Relaxed structures: Ba3Y4O9

Biaxial strain was applied to Ba3Y4O9 in the (0001) plane. Positive strain is tensile. The atoms and the rest of the lattice relaxed, so that the only stress is the imposed one.

Ba3Y4O9 (R3), -2.4% biaxial strain in the (0001) plane, relaxed in PBEsol (VASP):
{"group": "R3", "cell": {"a": 5.901, "c": 25.682}, "sites": [["Ba", "3a", 0, 0, 0.0013], ["Ba", "3a", 0, 0, 0.4278], ["Ba", "3a", 0, 0, 0.8347], ["O", "9b", 0.0029, 0.4376, 0.4174], ["O", "9b", 0.0102, 0.5626, 0.8596], ["O", "9b", 0.1006, 0.7513, 0.3047], ["Y", "3a", 0, 0, 0.1351], ["Y", "3a", 0, 0, 0.2594], ["Y", "3a", 0, 0, 0.5752], ["Y", "3a", 0, 0, 0.6985]]}

Ba3Y4O9 (R3), -1.2% biaxial strain in the (0001) plane, relaxed in PBEsol (VASP):
{"group": "R3", "cell": {"a": 5.974, "c": 25.474}, "sites": [["Ba", "3a", 0, 0, 0.0011], ["Ba", "3a", 0, 0, 0.4257], ["Ba", "3a", 0, 0, 0.8345], ["O", "9b", 0.0023, 0.4355, 0.4174], ["O", "9b", 0.0112, 0.5651, 0.8598], ["O", "9b", 0.1022, 0.7528, 0.3052], ["Y", "3a", 0, 0, 0.1351], ["Y", "3a", 0, 0, 0.2602], ["Y", "3a", 0, 0, 0.5746], ["Y", "3a", 0, 0, 0.6987]]}

Ba3Y4O9 (R3), +1.2% biaxial strain in the (0001) plane, relaxed in PBEsol (VASP):
{"group": "R3", "cell": {"a": 6.119, "c": 25.105}, "sites": [["Ba", "3a", 0, 0, 0.0008], ["Ba", "3a", 0, 0, 0.4203], ["Ba", "3a", 0, 0, 0.8341], ["O", "9b", 0.0009, 0.4322, 0.4174], ["O", "9b", 0.0133, 0.5695, 0.8604], ["O", "9b", 0.1065, 0.7579, 0.3065], ["Y", "3a", 0, 0, 0.1353], ["Y", "3a", 0, 0, 0.2615], ["Y", "3a", 0, 0, 0.5733], ["Y", "3a", 0, 0, 0.6991]]}

Ba3Y4O9 (R3), +2.4% biaxial strain in the (0001) plane, relaxed in PBEsol (VASP):
{"group": "R3", "cell": {"a": 6.192, "c": 24.955}, "sites": [["Ba", "3a", 0, 0, 0.1663], ["Ba", "3a", 0, 0, 0.5829], ["Ba", "3a", 0, 0, 0.9991], ["O", "9b", 0.0001, 0.4313, 0.5827], ["O", "9b", 0.0143, 0.5711, 0.0261], ["O", "9b", 0.1095, 0.7618, 0.4726], ["Y", "3a", 0, 0, 0.3008], ["Y", "3a", 0, 0, 0.4274], ["Y", "3a", 0, 0, 0.738], ["Y", "3a", 0, 0, 0.8645]]}

Ba3Y4O9 (R3), +2.4% biaxial strain in the (0001) plane, other dimensions held, relaxed in PBEsol (VASP):
{"group": "R3", "cell": {"a": 6.192, "c": 25.279}, "sites": [["Ba", "3a", 0, 0, 0.1671], ["Ba", "3a", 0, 0, 0.5894], ["Ba", "3a", 0, 0, 0.9987], ["O", "9b", 0.0019, 0.4338, 0.5828], ["O", "9b", 0.0125, 0.5631, 0.0251], ["O", "9b", 0.1068, 0.7565, 0.4711], ["Y", "3a", 0, 0, 0.3009], ["Y", "3a", 0, 0, 0.4273], ["Y", "3a", 0, 0, 0.7385], ["Y", "3a", 0, 0, 0.8641]]}
